Relaxed structures: Mo3SnS4Se4

In Mo3SnS4Se4, one S atom in 12 (site 2 of 4) was replaced by P or As. All runs used one cell of 36 atoms, in which the atoms and the lattice relaxed.

Mo3SnS4Se4 (P3m1), relaxed in r2SCAN+rVV10:
{"group": "P3m1", "cell": {"a": 3.336, "c": 25.468}, "sites": [["Mo", "1b", "1/3", "2/3", 0.3773], ["Mo", "1c", "2/3", "1/3", 0.13], ["Mo", "1c", "2/3", "1/3", 0.6253], ["S", "1b", "1/3", "2/3", 0.6839], ["S", "1c", "2/3", "1/3", 0.3182], ["S", "1c", "2/3", "1/3", 0.4365], ["S", "1c", "2/3", "1/3", 0.8027], ["Se", "1b", "1/3", "2/3", 0.0653], ["Se", "1b", "1/3", "2/3", 0.1947], ["Se", "1b", "1/3", "2/3", 0.5602], ["Se", "1c", "2/3", "1/3", 0.9394], ["Sn", "1b", "1/3", "2/3", 0.8665]]}

Mo3SnS4Se4 (P3m1), relaxed in rVV10:
{"group": "P3m1", "cell": {"a": 3.361, "c": 25.869}, "sites": [["Mo", "1b", "1/3", "2/3", 0.3779], ["Mo", "1c", "2/3", "1/3", 0.1337], ["Mo", "1c", "2/3", "1/3", 0.6228], ["S", "1b", "1/3", "2/3", 0.6814], ["S", "1c", "2/3", "1/3", 0.3186], ["S", "1c", "2/3", "1/3", 0.4371], ["S", "1c", "2/3", "1/3", 0.7977], ["Se", "1b", "1/3", "2/3", 0.0686], ["Se", "1b", "1/3", "2/3", 0.1988], ["Se", "1b", "1/3", "2/3", 0.5572], ["Se", "1c", "2/3", "1/3", 0.9442], ["Sn", "1b", "1/3", "2/3", 0.862]]}

P substituting for S (site 2 of 4) in Mo3SnS4Se4 (P3m1), 1 in 12, relaxed in r2SCAN+rVV10:
{"group": "P31m", "cell": {"a": 5.797, "c": 25.151}, "sites": [["Mo", "1a", 0, 0, 0.3764], ["Mo", "1a", 0, 0, 0.8689], ["Mo", "2b", "1/3", "2/3", 0.3766], ["Mo", "2b", "1/3", "2/3", 0.8688], ["Mo", "3c", 0, 0.3333, 0.6213], ["P", "1a", 0, 0, 0.5617], ["S", "1a", 0, 0, 0.1984], ["S", "1a", 0, 0, 0.6807], ["S", "2b", "1/3", "2/3", 0.1984], ["S", "2b", "1/3", "2/3", 0.5621], ["S", "2b", "1/3", "2/3", 0.6808], ["S", "3c", 0, 0.3337, 0.3174], ["Se", "1a", 0, 0, 0.0607], ["Se", "2b", "1/3", "2/3", 0.0607], ["Se", "3c", 0, 0.332, 0.4424], ["Se", "3c", 0, 0.3333, 0.8035], ["Se", "3c", 0, 0.3333, 0.9341], ["Sn", "3c", 0, "1/3", 0.134]]}

P substituting for S (site 2 of 4) in Mo3SnS4Se4 (P3m1), 1 in 12, relaxed in rVV10:
{"group": "P31m", "cell": {"a": 5.842, "c": 25.605}, "sites": [["Mo", "1a", 0, 0, 0.3789], ["Mo", "1a", 0, 0, 0.8649], ["Mo", "2b", "1/3", "2/3", 0.3792], ["Mo", "2b", "1/3", "2/3", 0.8649], ["Mo", "3c", 0, 0.3331, 0.6212], ["P", "1a", 0, 0, 0.5615], ["S", "1a", 0, 0, 0.2032], ["S", "1a", 0, 0, 0.6804], ["S", "2b", "1/3", "2/3", 0.2032], ["S", "2b", "1/3", "2/3", 0.562], ["S", "2b", "1/3", "2/3", 0.6805], ["S", "3c", 0, 0.3337, 0.3202], ["Se", "1a", 0, 0, 0.0559], ["Se", "2b", "1/3", "2/3", 0.0558], ["Se", "3c", 0, 0.3319, 0.4452], ["Se", "3c", 0, 0.3333, 0.7993], ["Se", "3c", 0, 0.3333, 0.9305], ["Sn", "3c", 0, 0.3333, 0.1383]]}

As substituting for S (site 2 of 4) in Mo3SnS4Se4 (P3m1), 1 in 12, relaxed in r2SCAN+rVV10:
{"group": "P31m", "cell": {"a": 5.806, "c": 25.168}, "sites": [["As", "1a", 0, 0, 0.5581], ["Mo", "1a", 0, 0, 0.3758], ["Mo", "1a", 0, 0, 0.8689], ["Mo", "2b", "1/3", "2/3", 0.3759], ["Mo", "2b", "1/3", "2/3", 0.8689], ["Mo", "3c", 0, 0.3384, 0.6231], ["S", "1a", 0, 0, 0.1979], ["S", "1a", 0, 0, 0.6804], ["S", "2b", "1/3", "2/3", 0.1979], ["S", "2b", "1/3", "2/3", 0.5637], ["S", "2b", "1/3", "2/3", 0.6827], ["S", "3c", 0, 0.3336, 0.3169], ["Se", "1a", 0, 0, 0.0605], ["Se", "2b", "1/3", "2/3", 0.0605], ["Se", "3c", 0, 0.3325, 0.4417], ["Se", "3c", 0, 0.3331, 0.8037], ["Se", "3c", 0, 0.3334, 0.9341], ["Sn", "3c", 0, "1/3", 0.1335]]}

As substituting for S (site 2 of 4) in Mo3SnS4Se4 (P3m1), 1 in 12, relaxed in rVV10:
{"group": "P31m", "cell": {"a": 5.852, "c": 25.637}, "sites": [["As", "1a", 0, 0, 0.5576], ["Mo", "1a", 0, 0, 0.378], ["Mo", "1a", 0, 0, 0.8653], ["Mo", "2b", "1/3", "2/3", 0.3781], ["Mo", "2b", "1/3", "2/3", 0.8653], ["Mo", "3c", 0, 0.3387, 0.6232], ["S", "1a", 0, 0, 0.2025], ["S", "1a", 0, 0, 0.6802], ["S", "2b", "1/3", "2/3", 0.2025], ["S", "2b", "1/3", "2/3", 0.5638], ["S", "2b", "1/3", "2/3", 0.6826], ["S", "3c", 0, 0.3336, 0.3192], ["Se", "1a", 0, 0, 0.0558], ["Se", "2b", "1/3", "2/3", 0.0558], ["Se", "3c", 0, 0.3325, 0.4441], ["Se", "3c", 0, 0.3331, 0.7999], ["Se", "3c", 0, 0.3334, 0.9307], ["Sn", "3c", 0, 0.3333, 0.1378]]}
